Relaxed structures: In6AlP3As4

In In6AlP3As4, one As atom in 12 (site 4 of 4) was replaced by Si, S or Sn. All runs used one cell of 42 atoms, in which the atoms and the lattice relaxed.

In6AlP3As4 (Cm), relaxed in PBEsol:
{"group": "Cm", "cell": {"a": 6.669, "b": 3.874, "c": 22.803, "beta": 95.94}, "sites": [["Al", "2a", 0.4295, 0.5, 0.7876], ["As", "2a", 0.1462, 0, 0.4323], ["As", "2a", 0.3602, 0.5, 0.582], ["As", "2a", 0.4269, 0, 0.2823], ["As", "2a", 0.4981, 0.5, 0.992], ["In", "2a", 0.0029, 0.5, 0.508], ["In", "2a", 0.0677, 0, 0.2048], ["In", "2a", 0.1383, 0.5, 0.9159], ["In", "2a", 0.2203, 0, 0.6594], ["In", "2a", 0.2858, 0.5, 0.3564], ["In", "2a", 0.3551, 0, 0.068], ["P", "2a", 0.0761, 0.5, 0.7298], ["P", "2a", 0.2098, 0.5, 0.1369], ["P", "2a", 0.2831, 0, 0.8445]]}

In6AlP3As4 (Cm), relaxed in r2SCAN:
{"group": "Cm", "cell": {"a": 6.73, "b": 3.917, "c": 22.745, "beta": 95.97}, "sites": [["Al", "2a", 0.0707, 0, 0.2126], ["As", "2a", 0.073, 0.5, 0.7171], ["As", "2a", 0.1418, 0, 0.419], ["As", "2a", 0.353, 0.5, 0.5679], ["As", "2a", 0.5, 0.5, 0.0074], ["In", "2a", 0.1444, 0.5, 0.9319], ["In", "2a", 0.2141, 0, 0.6434], ["In", "2a", 0.2801, 0.5, 0.3425], ["In", "2a", 0.3614, 0, 0.0827], ["In", "2a", 0.4321, 0.5, 0.7941], ["In", "2a", 0.4975, 0, 0.4927], ["P", "2a", 0.2182, 0.5, 0.1551], ["P", "2a", 0.291, 0, 0.8625], ["P", "2a", 0.4229, 0, 0.2712]]}

Si substituting for As (site 4 of 4) in In6AlP3As4 (Cm), 1 in 12, relaxed in PBEsol:
42
Lattice="-0.0068 -6.6837 -0.0131 -5.7781 3.336 0.0263 2.0045 -1.1573 -22.7112" pbc="T T T"
In -3.788 -2.271 -21.159
In 0.067 -2.268 -21.154
In -1.858 1.072 -21.159
P 0.033 -6.688 -19.604
P -1.907 -3.377 -19.591
P -3.791 -0.04 -19.578
In 0.055 -4.474 -18.057
In -1.853 -1.159 -18.044
In -3.807 2.182 -18.031
As -3.799 -2.262 -16.279
Si 0.051 -2.259 -16.304
As -1.871 1.077 -16.279
In -1.855 -3.363 -14.608
In 0.054 -0.056 -14.608
In -3.823 -0.022 -14.597
As -3.766 -4.488 -12.894
As 0.067 -4.522 -12.907
As -1.891 -1.137 -12.886
In 0.036 -2.25 -11.193
In -3.817 -2.254 -11.15
In -1.887 1.089 -11.15
As -1.898 -3.355 -9.497
As -3.841 -0.012 -9.475
As 0.026 -0.022 -9.497
In 0.021 -4.469 -7.742
In -1.902 -1.131 -7.728
In -3.828 2.208 -7.716
P -1.923 -5.574 -6.142
P -3.849 -2.239 -6.129
P 0.008 -2.234 -6.14
Al -1.908 -3.346 -4.823
Al -3.837 -0.014 -4.809
Al 0.013 -0.018 -4.823
P -3.826 -4.475 -3.523
P 0.025 -4.476 -3.536
P -1.9 -1.132 -3.524
In -3.849 -2.235 -1.901
In 0.003 -2.231 -1.914
In -1.92 1.107 -1.901
As -1.921 -3.345 -0.175
As -3.837 -0.014 -0.167
As 0.006 -0.008 -0.175

Si substituting for As (site 4 of 4) in In6AlP3As4 (Cm), 1 in 12, relaxed in r2SCAN:
42
Lattice="-0.0114 -6.7472 -0.0133 -5.8261 3.3637 0.0265 2.0218 -1.1673 -22.7137" pbc="T T T"
In -3.819 -2.296 -21.168
In 0.07 -2.292 -21.169
In -1.871 1.079 -21.168
P 0.029 -6.753 -19.601
P -1.925 -3.409 -19.588
P -3.826 -0.043 -19.576
In 0.054 -4.522 -18.054
In -1.87 -1.171 -18.04
In -3.833 2.201 -18.027
As -3.832 -2.286 -16.272
Si 0.052 -2.281 -16.29
As -1.886 1.085 -16.272
In -1.879 -3.401 -14.592
In -3.848 -0.03 -14.581
In 0.056 -0.049 -14.592
As 0.066 -4.563 -12.907
As -3.803 -4.536 -12.894
As -1.9 -1.154 -12.88
In -3.853 -2.275 -11.156
In 0.033 -2.27 -11.186
In -1.906 1.098 -11.156
As -1.926 -3.386 -9.516
As -3.879 -0.012 -9.484
As 0.02 -0.016 -9.516
In 0.017 -4.511 -7.776
In -1.918 -1.144 -7.762
In -3.861 2.227 -7.749
P -1.939 -5.629 -6.165
P -3.882 -2.267 -6.151
P 0.008 -2.256 -6.161
Al -1.928 -3.378 -4.827
Al -3.871 -0.017 -4.813
Al 0.012 -0.019 -4.827
P -3.866 -4.518 -3.516
P 0.019 -4.517 -3.529
P -1.922 -1.142 -3.518
In -3.884 -2.258 -1.875
In 0.001 -2.252 -1.889
In -1.936 1.116 -1.875
As -1.935 -3.382 -0.167
As -3.866 -0.019 -0.163
As 0.011 -0.01 -0.167

Si substituting for As (site 4 of 4) in In6AlP3As4 (Cm), 1 in 12, relaxed in HSE06:
42
Lattice="-0.0071 -6.7173 -0.0149 -5.8068 3.3526 0.0297 2.0244 -1.1688 -22.7749" pbc="T T T"
In -3.796 -2.287 -21.226
In 0.079 -2.286 -21.229
In -1.857 1.07 -21.226
P 0.032 -6.723 -19.658
P -1.916 -3.392 -19.643
P -3.811 -0.04 -19.632
In 0.062 -4.51 -18.122
In -1.859 -1.167 -18.108
In -3.811 2.193 -18.092
As -3.807 -2.277 -16.314
Si 0.061 -2.275 -16.337
As -1.872 1.075 -16.314
In -1.865 -3.39 -14.627
In 0.063 -0.051 -14.627
In -3.824 -0.033 -14.613
As 0.082 -4.552 -12.946
As -3.771 -4.521 -12.931
As -1.882 -1.154 -12.905
In -3.832 -2.264 -11.172
In 0.04 -2.264 -11.206
In -1.896 1.09 -11.172
As -1.91 -3.372 -9.541
As -3.866 -0.008 -9.49
As 0.025 -0.02 -9.541
In 0.021 -4.492 -7.773
In -1.909 -1.138 -7.758
In -3.847 2.22 -7.744
P -1.934 -5.596 -6.176
P -3.875 -2.252 -6.161
P 0.002 -2.242 -6.17
Al -1.915 -3.363 -4.837
Al -3.853 -0.016 -4.821
Al 0.014 -0.021 -4.837
P -3.837 -4.501 -3.527
P 0.032 -4.505 -3.542
P -1.903 -1.142 -3.532
In -3.865 -2.247 -1.898
In 0.004 -2.243 -1.912
In -1.928 1.11 -1.898
As -1.927 -3.364 -0.17
As -3.849 -0.018 -0.175
As 0.01 -0.01 -0.17

S substituting for As (site 4 of 4) in In6AlP3As4 (Cm), 1 in 12, relaxed in PBEsol:
42
Lattice="-0.0218 -6.7075 -0.0087 -5.7762 3.3349 0.0175 1.9768 -1.1413 -22.5619" pbc="T T T"
In -3.821 -2.273 -20.972
In 0.036 -2.261 -21.006
In -1.882 1.085 -20.972
P -1.884 -3.363 -19.428
P -3.848 -0.018 -19.423
P 0.031 -0.047 -19.428
In 0.023 -4.487 -17.908
In -1.885 -1.152 -17.892
In -3.819 2.198 -17.89
As -3.833 -2.265 -16.184
S 0.023 -2.254 -16.176
As -1.895 1.092 -16.184
In -1.893 -3.371 -14.553
In 0.033 -0.035 -14.553
In -3.841 -0.023 -14.548
As 0.023 -4.466 -12.848
As -1.873 -1.159 -12.832
As -3.837 2.188 -12.83
In -3.838 -2.263 -11.139
In 0.021 -2.252 -11.124
In -1.899 1.095 -11.139
As 0.002 -6.709 -9.465
As -1.926 -3.38 -9.456
As -3.828 -0.03 -9.447
In -3.847 -4.496 -7.695
In 0.009 -4.488 -7.703
In -1.912 -1.136 -7.698
P -3.851 -2.252 -6.095
P -0.001 -2.239 -6.11
P -1.916 1.101 -6.095
Al -0.004 -6.707 -4.801
Al -1.931 -3.376 -4.792
Al -3.845 -0.02 -4.784
P 0.005 -4.476 -3.507
P -1.911 -1.137 -3.494
P -3.837 2.209 -3.489
In -3.866 -2.249 -1.878
In -0.004 -2.238 -1.883
In -1.925 1.112 -1.878
As -0.011 -6.702 -0.16
As -1.939 -3.372 -0.152
As -3.864 -0.009 -0.145

S substituting for As (site 4 of 4) in In6AlP3As4 (Cm), 1 in 12, relaxed in r2SCAN:
42
Lattice="-0.0219 -6.7726 -0.0089 -5.8323 3.3673 0.0179 1.9973 -1.1531 -22.5232" pbc="T T T"
In 0.041 -2.285 -20.977
In -3.852 -2.298 -20.95
In -1.894 1.093 -20.95
P -1.903 -3.395 -19.382
P -3.891 -0.015 -19.378
P 0.03 -0.047 -19.382
In 0.025 -4.537 -17.87
In -1.906 -1.161 -17.855
In -3.849 2.221 -17.852
As -3.868 -2.288 -16.144
S 0.025 -2.276 -16.136
As -1.912 1.101 -16.144
In -1.917 -3.407 -14.505
In -3.874 -0.025 -14.499
In 0.033 -0.029 -14.505
As 0.026 -4.514 -12.828
As -1.886 -1.173 -12.811
As -3.869 2.21 -12.81
In -3.879 -2.284 -11.125
In 0.018 -2.272 -11.115
In -1.92 1.108 -11.125
As -0.01 -6.769 -9.463
As -1.956 -3.405 -9.454
As -3.878 -0.023 -9.452
In -3.885 -4.54 -7.72
In 0.008 -4.531 -7.728
In -1.932 -1.146 -7.723
P -3.881 -2.277 -6.105
P 0.01 -2.267 -6.125
P -1.927 1.107 -6.105
Al -0.004 -6.77 -4.795
Al -1.952 -3.409 -4.786
Al -3.883 -0.02 -4.779
P 0.002 -4.52 -3.493
P -1.93 -1.148 -3.478
P -3.875 2.233 -3.475
In -1.965 -5.649 -1.854
In -3.903 -2.272 -1.845
In -0.004 -2.259 -1.849
As -5.836 -3.405 -0.135
As -1.95 -3.409 -0.144
As -3.892 -0.015 -0.138

S substituting for As (site 4 of 4) in In6AlP3As4 (Cm), 1 in 12, relaxed in HSE06:
42
Lattice="-0.0236 -6.7412 -0.0078 -5.8026 3.3501 0.0156 1.9803 -1.1433 -22.6072" pbc="T T T"
In -3.84 -2.285 -21.018
In 0.037 -2.273 -21.049
In -1.891 1.09 -21.018
P -1.895 -3.376 -19.454
P 0.026 -0.048 -19.454
P -3.875 -0.015 -19.446
In -3.855 -4.527 -17.935
In 0.02 -4.516 -17.943
In -1.902 -1.153 -17.928
As -3.852 -2.277 -16.208
S 0.02 -2.263 -16.195
As -1.904 1.097 -16.208
In -1.909 -3.387 -14.576
In -3.862 -0.022 -14.572
In 0.029 -0.031 -14.576
As 0.018 -4.485 -12.88
As -1.885 -1.163 -12.864
As -3.86 2.199 -12.864
In -3.863 -2.271 -11.171
In 0.013 -2.259 -11.152
In -1.914 1.103 -11.171
As -0.013 -6.732 -9.501
As -1.952 -3.391 -9.493
As -3.858 -0.024 -9.482
In -3.871 -4.517 -7.719
In 0.002 -4.508 -7.727
In -1.924 -1.141 -7.725
P -3.862 -2.27 -6.123
P 0.011 -2.258 -6.149
P -1.915 1.102 -6.123
Al -0.012 -6.746 -4.809
Al -1.941 -3.385 -4.801
Al -3.867 -0.019 -4.795
P -0.004 -4.498 -3.504
P -1.927 -1.139 -3.487
P -3.86 2.225 -3.489
In -1.957 -5.623 -1.883
In -3.885 -2.262 -1.875
In -0.007 -2.248 -1.875
As -5.807 -3.388 -0.133
As -1.943 -3.395 -0.141
As -3.877 -0.013 -0.141

Sn substituting for As (site 4 of 4) in In6AlP3As4 (Cm), 1 in 12, relaxed in PBEsol:
42
Lattice="-0.0029 -6.7171 -0.0149 -5.8129 3.3561 0.0297 2.0268 -1.1702 -22.7638" pbc="T T T"
In -3.796 -2.285 -21.272
In 0.08 -2.286 -21.304
In -1.859 1.071 -21.272
P -1.878 -3.376 -19.696
P -3.83 -0.028 -19.679
P 0.045 -0.045 -19.696
In 0.068 -4.606 -18.208
In -3.732 -4.477 -18.193
In -1.946 -1.116 -18.19
As -3.811 -2.276 -16.309
Sn 0.061 -2.275 -16.329
As -1.874 1.079 -16.309
In 0.059 -6.643 -14.524
In -1.973 -3.45 -14.509
In -3.721 -0.091 -14.503
As 0.084 -4.489 -12.871
As -1.847 -1.173 -12.851
As -3.823 2.169 -12.841
In -3.831 -2.265 -11.139
In 0.042 -2.264 -11.097
In -1.894 1.09 -11.139
As 0.029 -6.726 -9.501
As -1.916 -3.382 -9.486
As -3.843 -0.021 -9.447
In 0.026 -4.481 -7.743
In -1.901 -1.142 -7.727
In -3.858 2.215 -7.714
P -1.936 -5.595 -6.149
P -3.877 -2.246 -6.134
P 0.004 -2.242 -6.14
Al -1.916 -3.363 -4.837
Al -3.855 -0.014 -4.822
Al 0.015 -0.019 -4.837
P 0.036 -4.503 -3.558
P -1.903 -1.141 -3.552
P -3.838 -4.5 -3.543
In -3.861 -2.24 -1.929
In 0 -2.24 -1.944
In -1.93 1.104 -1.929
As 0.004 -6.72 -0.229
As -1.934 -3.364 -0.215
As -3.866 -0.007 -0.211

Sn substituting for As (site 4 of 4) in In6AlP3As4 (Cm), 1 in 12, relaxed in r2SCAN:
42
Lattice="-0.0069 -6.7775 -0.0151 -5.8592 3.3828 0.0301 2.0439 -1.18 -22.7996" pbc="T T T"
In -3.825 -2.311 -21.318
In 0.084 -2.309 -21.344
In -1.869 1.077 -21.318
P -1.902 -3.411 -19.719
P -3.86 -0.032 -19.699
P 0.045 -0.038 -19.719
In 0.068 -4.651 -18.233
In -3.762 -4.519 -18.218
In -1.963 -1.127 -18.218
Sn 0.058 -2.294 -16.35
As -1.891 -5.687 -16.338
As -3.844 -2.304 -16.323
In 0.056 -6.708 -14.527
In -1.986 -3.48 -14.512
In -3.755 -0.093 -14.509
As 0.083 -4.54 -12.894
As -1.868 -1.182 -12.871
As -3.843 2.19 -12.864
In -3.866 -2.284 -11.151
In -1.913 1.1 -11.151
In 0.039 -2.283 -11.127
As 0.023 -6.791 -9.535
As -1.931 -3.41 -9.52
As -3.883 -0.019 -9.473
In 0.024 -4.526 -7.788
In -1.918 -1.153 -7.773
In -3.885 2.234 -7.758
P -1.957 -5.642 -6.18
P -3.916 -2.269 -6.165
P -0.002 -2.259 -6.17
Al -1.932 -3.39 -4.848
Al -3.887 -0.016 -4.831
Al 0.012 -0.022 -4.848
P 0.042 -4.549 -3.555
P -3.863 -4.548 -3.54
P -1.915 -1.155 -3.547
In -3.898 -2.261 -1.906
In -0.002 -2.259 -1.921
In -1.948 1.115 -1.906
As -1.951 -3.393 -0.206
As -3.897 -0.01 -0.202
As 0.005 -0.005 -0.206

Sn substituting for As (site 4 of 4) in In6AlP3As4 (Cm), 1 in 12, relaxed in HSE06:
42
Lattice="0.0182 -6.7366 -0.0264 -5.8614 3.3841 0.0529 2.1112 -1.2189 -22.8761" pbc="T T T"
In -3.744 -2.319 -21.387
In 0.157 -2.333 -21.428
In -1.805 1.039 -21.387
P -1.84 -3.405 -19.789
P 0.087 -0.067 -19.789
P -3.809 -0.043 -19.749
In 0.145 -4.658 -18.323
In -3.679 -4.512 -18.297
In -1.899 -1.146 -18.296
As -1.804 -5.665 -16.393
As -3.781 -2.32 -16.366
Sn 0.117 -2.31 -16.404
In 0.127 -6.688 -14.563
In -1.929 -3.482 -14.536
In -3.689 -0.112 -14.53
As 0.161 -4.537 -12.934
As -1.798 -1.204 -12.902
As -3.794 2.15 -12.881
In -3.824 -2.266 -11.167
In -1.891 1.081 -11.167
In 0.077 -2.287 -11.137
As 0.062 -6.754 -9.578
As -1.905 -3.392 -9.551
As -3.862 -0.012 -9.456
In 0.047 -4.502 -7.795
In -1.898 -1.146 -7.772
In -3.881 2.231 -7.742
P -1.952 -5.584 -6.196
P -3.925 -2.233 -6.17
P -0.017 -2.232 -6.187
Al -1.904 -3.373 -4.859
Al 0.027 -0.028 -4.859
Al -3.862 -0.012 -4.83
P -3.795 -4.533 -3.55
P 0.105 -4.546 -3.577
P -1.865 -1.165 -3.56
In 0.016 -2.252 -1.948
In -3.868 -2.237 -1.922
In -1.939 1.106 -1.922
As -1.928 -3.369 -0.212
As -3.881 -0.001 -0.205
As 0.013 -0.009 -0.212

Sn substituting for As (site 4 of 4) in In6AlP3As4 (Cm), 1 in 12, relaxed in HSE12s:
42
Lattice="0.0129 -6.7367 -0.024 -5.8536 3.3796 0.0479 2.0942 -1.2091 -22.828" pbc="T T T"
In 0.145 -2.327 -21.386
In -3.753 -2.316 -21.348
In -1.814 1.044 -21.348
P -1.852 -3.401 -19.749
P 0.076 -0.06 -19.749
P -3.817 -0.039 -19.711
In 0.129 -4.651 -18.284
In -3.691 -4.508 -18.26
In -1.91 -1.14 -18.262
As -1.819 -5.662 -16.358
Sn 0.104 -2.303 -16.37
As -3.79 -2.315 -16.334
In 0.111 -6.682 -14.531
In -1.941 -3.477 -14.507
In -3.697 -0.109 -14.501
As 0.146 -4.531 -12.906
As -1.809 -1.199 -12.875
As -3.799 2.154 -12.859
In -3.831 -2.264 -11.143
In 0.067 -2.282 -11.115
In -1.898 1.085 -11.143
As 0.051 -6.752 -9.554
As -1.911 -3.39 -9.53
As -3.864 -0.012 -9.442
In 0.042 -4.501 -7.779
In -1.899 -1.146 -7.758
In -3.877 2.23 -7.731
P -1.956 -5.585 -6.183
P -3.924 -2.236 -6.159
P -0.019 -2.232 -6.174
Al -1.907 -3.372 -4.849
Al -3.861 -0.014 -4.822
Al 0.024 -0.027 -4.849
P 0.097 -4.544 -3.568
P -1.869 -1.164 -3.553
P -3.799 -4.534 -3.544
In 0.012 -2.25 -1.941
In -3.87 -2.239 -1.917
In -1.939 1.106 -1.917
As -1.928 -3.371 -0.213
As -3.878 -0.004 -0.205
As 0.013 -0.01 -0.213
